Relaxed structures: CaScSe2

In CaScSe2, one Ca atom in 8 was replaced by Na or Hf. All runs used one cell of 32 atoms, in which the atoms and the lattice relaxed.

CaScSe2 (P4/mmm), relaxed in PBEsol:
{"group": "P4/mmm", "cell": {"a": 3.965, "c": 5.601}, "sites": [["Ca", "1a", 0, 0, 0], ["Sc", "1d", 0.5, 0.5, 0.5], ["Se", "1b", 0, 0, 0.5], ["Se", "1c", 0.5, 0.5, 0]]}

CaScSe2 (P4/mmm), relaxed in r2SCAN+SOC:
{"group": "P4/mmm", "cell": {"a": 4.014, "c": 5.676}, "sites": [["Ca", "1a", 0, 0, 0], ["Sc", "1d", 0.5, 0.5, 0.5], ["Se", "1b", 0, 0, 0.5], ["Se", "1c", 0.5, 0.5, 0]]}

Na substituting for Ca in CaScSe2 (P4/mmm), 1 in 8, relaxed in r2SCAN:
{"group": "I4/mmm", "cell": {"a": 11.34, "c": 11.335}, "sites": [["Ca", "2b", 0, 0, 0.5], ["Ca", "4c", 0, 0.5, 0], ["Ca", "8h", 0.2489, 0.2489, 0], ["Na", "2a", 0, 0, 0], ["Sc", "16n", 0, 0.2458, 0.2484], ["Se", "4d", 0, 0.5, 0.25], ["Se", "4e", 0, 0, 0.2482], ["Se", "8f", 0.25, 0.25, 0.25], ["Se", "8i", 0, 0.2491, 0], ["Se", "8j", 0, 0.2495, 0.5]]}

Na substituting for Ca in CaScSe2 (P4/mmm), 1 in 8, relaxed in PBEsol:
{"group": "I4/mmm", "cell": {"a": 11.201, "c": 11.189}, "sites": [["Ca", "2b", 0, 0, 0.5], ["Ca", "4c", 0, 0.5, 0], ["Ca", "8h", 0.249, 0.249, 0], ["Na", "2a", 0, 0, 0], ["Sc", "16n", 0, 0.2479, 0.2487], ["Se", "4d", 0, 0.5, 0.25], ["Se", "4e", 0, 0, 0.2481], ["Se", "8f", 0.25, 0.25, 0.25], ["Se", "8i", 0, 0.2491, 0], ["Se", "8j", 0, 0.2497, 0.5]]}

Na substituting for Ca in CaScSe2 (P4/mmm), 1 in 8, relaxed in r2SCAN+SOC:
{"group": "I4/mmm", "cell": {"a": 11.339, "c": 11.334}, "sites": [["Ca", "2b", 0, 0, 0.5], ["Ca", "4c", 0, 0.5, 0], ["Ca", "8h", 0.2489, 0.2489, 0], ["Na", "2a", 0, 0, 0], ["Sc", "16n", 0, 0.2462, 0.2484], ["Se", "4d", 0, 0.5, 0.25], ["Se", "4e", 0, 0, 0.2482], ["Se", "8f", 0.25, 0.25, 0.25], ["Se", "8i", 0, 0.2492, 0], ["Se", "8j", 0, 0.2496, 0.5]]}

Hf substituting for Ca in CaScSe2 (P4/mmm), 1 in 8, relaxed in r2SCAN:
{"group": "I4/mmm", "cell": {"a": 11.322, "c": 11.268}, "sites": [["Ca", "2b", 0, 0, 0.5], ["Ca", "4c", 0, 0.5, 0], ["Ca", "8h", 0.2495, 0.2495, 0.5], ["Hf", "2a", 0, 0, 0], ["Sc", "16n", 0, 0.2356, 0.2446], ["Se", "4d", 0, 0.5, 0.25], ["Se", "4e", 0, 0, 0.2444], ["Se", "8f", 0.25, 0.25, 0.25], ["Se", "8i", 0, 0.2421, 0], ["Se", "8j", 0, 0.2498, 0.5]]}

Hf substituting for Ca in CaScSe2 (P4/mmm), 1 in 8, relaxed in PBEsol:
{"group": "I4/mmm", "cell": {"a": 11.168, "c": 11.129}, "sites": [["Ca", "2b", 0, 0, 0.5], ["Ca", "4c", 0, 0.5, 0], ["Ca", "8h", 0.2499, 0.2499, 0.5], ["Hf", "2a", 0, 0, 0], ["Sc", "16n", 0, 0.239, 0.2454], ["Se", "4d", 0, 0.5, 0.25], ["Se", "4e", 0, 0, 0.2447], ["Se", "8f", 0.25, 0.25, 0.25], ["Se", "8i", 0, 0.2429, 0], ["Se", "8j", 0, 0.2499, 0.5]]}

Hf substituting for Ca in CaScSe2 (P4/mmm), 1 in 8, relaxed in r2SCAN+SOC:
{"group": "I4/mmm", "cell": {"a": 11.322, "c": 11.266}, "sites": [["Ca", "2b", 0, 0, 0.5], ["Ca", "4c", 0, 0.5, 0], ["Ca", "8h", 0.2495, 0.2495, 0.5], ["Hf", "2a", 0, 0, 0], ["Sc", "16n", 0, 0.2354, 0.2446], ["Se", "4d", 0, 0.5, 0.25], ["Se", "4e", 0, 0, 0.2443], ["Se", "8f", 0.25, 0.25, 0.25], ["Se", "8i", 0, 0.2421, 0], ["Se", "8j", 0, 0.2498, 0.5]]}
